Relaxed structures: Pd2Al

The outermost plane of Pd on both faces of a (001) film of Pd2Al was replaced by Ag, Pt or Au. The film has 9 atoms in its cell. They relaxed, at the in-plane lattice that an earlier step gave it.

A (001) film of Pd2Al, about 15 Å thick, relaxed in PBEsol (Quantum ESPRESSO):
9
Lattice="2.9322 0 0 0 2.9322 0 0 0 25.8434" pbc="T T F"
Pd 0 0 6.469
Al 1.466 1.466 7.928
Pd 0 0 9.475
Pd 1.466 1.466 11.425
Al 0 0 12.922
Pd 1.466 1.466 14.419
Pd 0 0 16.369
Al 1.466 1.466 17.915
Pd 0 0 19.374

A (001) film of Pd2Al, about 15 Å thick, relaxed in LDA (our DFT code):
9
Lattice="2.9322 0 0 0 2.9322 0 0 0 25.8434" pbc="T T F"
Pd 0 0 6.627
Al 1.466 1.466 8.044
Pd 0 0 9.555
Pd 1.466 1.466 11.458
Al 0 0 12.922
Pd 1.466 1.466 14.385
Pd 0 0 16.288
Al 1.466 1.466 17.8
Pd 0 0 19.217

A (001) film of Pd2Al, about 15 Å thick, relaxed in vdW-DF3-opt1 (Quantum ESPRESSO):
9
Lattice="2.9322 0 0 0 2.9322 0 0 0 25.8434" pbc="T T F"
Pd 0 0 6.417
Al 1.466 1.466 7.885
Pd 0 0 9.441
Pd 1.466 1.466 11.417
Al 0 0 12.922
Pd 1.466 1.466 14.427
Pd 0 0 16.403
Al 1.466 1.466 17.959
Pd 0 0 19.427

A (001) film of Pd2Al, about 15 Å thick, relaxed in r2SCAN (our DFT code):
9
Lattice="2.9322 0 0 0 2.9322 0 0 0 25.8434" pbc="T T F"
Pd 0 0 6.406
Al 1.466 1.466 7.875
Pd 0 0 9.428
Pd 1.466 1.466 11.416
Al 0 0 12.922
Pd 1.466 1.466 14.428
Pd 0 0 16.415
Al 1.466 1.466 17.969
Pd 0 0 19.438

A (001) film of Pd2Al, about 15 Å thick, with Ag for the outermost Pd, relaxed in PBEsol (Quantum ESPRESSO):
9
Lattice="2.9322 0 0 0 2.9322 0 0 0 25.8802" pbc="T T F"
Ag 0 0 6.27
Al 1.466 1.466 8.03
Pd 0 0 9.478
Pd 1.466 1.466 11.435
Al 0 0 12.94
Pd 1.466 1.466 14.445
Pd 0 0 16.402
Al 1.466 1.466 17.85
Ag 0 0 19.61

A (001) film of Pd2Al, about 15 Å thick, with Ag for the outermost Pd, relaxed in LDA (our DFT code):
9
Lattice="2.9322 0 0 0 2.9322 0 0 0 25.8802" pbc="T T F"
Ag 0 0 6.459
Al 1.466 1.466 8.16
Pd 0 0 9.569
Pd 1.466 1.466 11.473
Al 0 0 12.94
Pd 1.466 1.466 14.407
Pd 0 0 16.312
Al 1.466 1.466 17.721
Ag 0 0 19.421

A (001) film of Pd2Al, about 15 Å thick, with Ag for the outermost Pd, relaxed in vdW-DF3-opt1 (Quantum ESPRESSO):
9
Lattice="2.9322 0 0 0 2.9322 0 0 0 25.8802" pbc="T T F"
Ag 0 0 6.203
Al 1.466 1.466 7.988
Pd 0 0 9.44
Pd 1.466 1.466 11.426
Al 0 0 12.94
Pd 1.466 1.466 14.454
Pd 0 0 16.44
Al 1.466 1.466 17.893
Ag 0 0 19.677

A (001) film of Pd2Al, about 15 Å thick, with Ag for the outermost Pd, relaxed in r2SCAN (our DFT code):
9
Lattice="2.9322 0 0 0 2.9322 0 0 0 25.8802" pbc="T T F"
Ag 0 0 6.174
Al 1.466 1.466 7.973
Pd 0 0 9.425
Pd 1.466 1.466 11.425
Al 0 0 12.94
Pd 1.466 1.466 14.456
Pd 0 0 16.455
Al 1.466 1.466 17.907
Ag 0 0 19.706

A (001) film of Pd2Al, about 15 Å thick, with Pt for the outermost Pd, relaxed in PBEsol (Quantum ESPRESSO):
9
Lattice="2.9322 0 0 0 2.9322 0 0 0 25.8802" pbc="T T F"
Pt 0 0 6.464
Al 1.466 1.466 7.917
Pd 0 0 9.497
Pd 1.466 1.466 11.445
Al 0 0 12.94
Pd 1.466 1.466 14.435
Pd 0 0 16.383
Al 1.466 1.466 17.963
Pt 0 0 19.417

A (001) film of Pd2Al, about 15 Å thick, with Pt for the outermost Pd, relaxed in LDA (our DFT code):
9
Lattice="2.9322 0 0 0 2.9322 0 0 0 25.8802" pbc="T T F"
Pt 0 0 6.614
Al 1.466 1.466 8.036
Pd 0 0 9.581
Pd 1.466 1.466 11.481
Al 0 0 12.94
Pd 1.466 1.466 14.399
Pd 0 0 16.3
Al 1.466 1.466 17.844
Pt 0 0 19.266

A (001) film of Pd2Al, about 15 Å thick, with Pt for the outermost Pd, relaxed in vdW-DF3-opt1 (Quantum ESPRESSO):
9
Lattice="2.9322 0 0 0 2.9322 0 0 0 25.8802" pbc="T T F"
Pt 0 0 6.41
Al 1.466 1.466 7.874
Pd 0 0 9.463
Pd 1.466 1.466 11.436
Al 0 0 12.94
Pd 1.466 1.466 14.444
Pd 0 0 16.417
Al 1.466 1.466 18.006
Pt 0 0 19.47

A (001) film of Pd2Al, about 15 Å thick, with Pt for the outermost Pd, relaxed in r2SCAN (our DFT code):
9
Lattice="2.9322 0 0 0 2.9322 0 0 0 25.8802" pbc="T T F"
Pt 0 0 6.399
Al 1.466 1.466 7.855
Pd 0 0 9.449
Pd 1.466 1.466 11.434
Al 0 0 12.94
Pd 1.466 1.466 14.446
Pd 0 0 16.431
Al 1.466 1.466 18.025
Pt 0 0 19.482

A (001) film of Pd2Al, about 15 Å thick, with Au for the outermost Pd, relaxed in PBEsol (Quantum ESPRESSO):
9
Lattice="2.9322 0 0 0 2.9322 0 0 0 25.8802" pbc="T T F"
Au 0 0 6.322
Al 1.466 1.466 7.995
Pd 0 0 9.473
Pd 1.466 1.466 11.437
Al 0 0 12.94
Pd 1.466 1.466 14.443
Pd 0 0 16.408
Al 1.466 1.466 17.885
Au 0 0 19.558

A (001) film of Pd2Al, about 15 Å thick, with Au for the outermost Pd, relaxed in LDA (our DFT code):
9
Lattice="2.9322 0 0 0 2.9322 0 0 0 25.8802" pbc="T T F"
Au 0 0 6.495
Al 1.466 1.466 8.123
Pd 0 0 9.566
Pd 1.466 1.466 11.475
Al 0 0 12.94
Pd 1.466 1.466 14.405
Pd 0 0 16.314
Al 1.466 1.466 17.758
Au 0 0 19.385

A (001) film of Pd2Al, about 15 Å thick, with Au for the outermost Pd, relaxed in vdW-DF3-opt1 (Quantum ESPRESSO):
9
Lattice="2.9322 0 0 0 2.9322 0 0 0 25.8802" pbc="T T F"
Au 0 0 6.251
Al 1.466 1.466 7.949
Pd 0 0 9.43
Pd 1.466 1.466 11.427
Al 0 0 12.94
Pd 1.466 1.466 14.453
Pd 0 0 16.45
Al 1.466 1.466 17.932
Au 0 0 19.629

A (001) film of Pd2Al, about 15 Å thick, with Au for the outermost Pd, relaxed in r2SCAN (our DFT code):
9
Lattice="2.9322 0 0 0 2.9322 0 0 0 25.8802" pbc="T T F"
Au 0 0 6.24
Al 1.466 1.466 7.931
Pd 0 0 9.415
Pd 1.466 1.466 11.426
Al 0 0 12.94
Pd 1.466 1.466 14.454
Pd 0 0 16.465
Al 1.466 1.466 17.949
Au 0 0 19.64
